Relaxed structures: HgGeSe

Films of HgGeSe with (110) faces were cut to different thicknesses. Each has the bulk's composition, and bare surfaces. Indices refer to the conventional cell of the ordered crystal (Pmn21). The in-plane lattice was held at the bulk's, and all atoms relaxed.

The (110) surface of HgGeSe (Pmn21), 6.6 Å film, relaxed in PBEsol:
12
Lattice="5.574 0 0 0 8.0315 0 0 0 18.2657" pbc="T T F"
Hg 2.692 1.048 6.945
Se 0.304 3.967 6.926
Ge 2.764 3.874 7.43
Ge 0.107 6.337 7.788
Se 3.073 6.328 7.99
Hg 5.536 1.491 8.314
Hg 2.749 2.879 9.952
Se 0.286 6.073 10.276
Ge 2.894 6.065 10.478
Ge 5.551 0.496 10.835
Se 3.091 0.403 11.339
Hg 5.479 3.322 11.32

The (110) surface of HgGeSe (Pmn21), 9.9 Å film, relaxed in PBEsol:
18
Lattice="5.574 0 0 0 8.0315 0 0 0 21.5802" pbc="T T F"
Se 0.354 4.381 6.826
Hg 2.176 1.226 6.966
Ge 2.773 4.143 7.128
Ge 0.199 6.597 7.897
Se 3.147 6.563 7.887
Hg 5.543 2.043 8.819
Hg 2.849 2.95 9.679
Se 0.333 5.794 10.334
Ge 2.944 5.906 10.321
Se 3.12 0.324 11.246
Ge 0.157 0.212 11.259
Hg 0.063 3.168 11.901
Hg 2.756 4.075 12.762
Se 0.36 7.586 13.693
Ge 2.986 7.553 13.683
Ge 5.56 1.975 14.452
Hg 4.963 4.892 14.614
Se 3.141 1.738 14.754

The (110) surface of HgGeSe (Pmn21), 13.3 Å film, relaxed in PBEsol:
24
Lattice="5.574 0 0 0 8.0315 0 0 0 24.8946" pbc="T T F"
Hg 2.107 1.257 6.615
Se 0.335 4.405 6.845
Ge 2.772 4.183 7.186
Ge 0.186 6.687 7.789
Se 3.114 6.582 7.919
Hg 0.085 1.994 8.774
Hg 2.954 3.019 9.691
Se 0.311 6.012 10.253
Ge 2.909 5.99 10.351
Ge 0.139 0.34 11.235
Se 3.087 0.416 11.21
Hg 5.375 3.336 11.81
Hg 2.588 4.531 13.084
Se 0.3 7.45 13.684
Ge 2.926 7.526 13.659
Ge 0.122 1.876 14.544
Se 3.098 1.854 14.642
Hg 0.167 4.847 15.204
Hg 2.872 5.873 16.121
Se 0.327 1.285 16.976
Ge 2.973 1.18 17.105
Ge 5.559 3.684 17.708
Se 3.122 3.462 18.049
Hg 4.894 6.61 18.28

The (110) surface of HgGeSe (Pmn21), 16.6 Å film, relaxed in PBEsol:
30
Lattice="5.574 0 0 0 8.0315 0 0 0 28.2091" pbc="T T F"
Hg 1.985 1.478 6.811
Se 0.303 4.648 6.807
Ge 2.731 4.407 7.106
Ge 0.16 6.914 7.783
Se 3.094 6.807 7.852
Hg 0.004 2.413 8.904
Hg 2.85 3.275 9.658
Se 0.288 6.197 10.233
Ge 2.885 6.204 10.286
Ge 0.141 0.539 11.224
Se 3.065 0.628 11.178
Hg 0.08 3.528 12.043
Hg 2.85 4.77 13.048
Se 0.281 7.58 13.608
Ge 2.927 7.737 13.574
Ge 0.14 1.877 14.635
Se 3.068 2.035 14.601
Hg 0.063 4.844 15.161
Hg 2.867 6.087 16.166
Se 0.278 0.955 17.032
Ge 2.928 1.044 16.985
Ge 0.098 3.41 17.923
Se 3.075 3.417 17.976
Hg 0.063 6.339 18.551
Hg 2.79 7.201 19.305
Ge 2.947 2.701 20.426
Se 0.307 2.808 20.357
Ge 5.518 5.207 21.103
Hg 4.772 0.105 21.398
Se 3.09 4.966 21.402
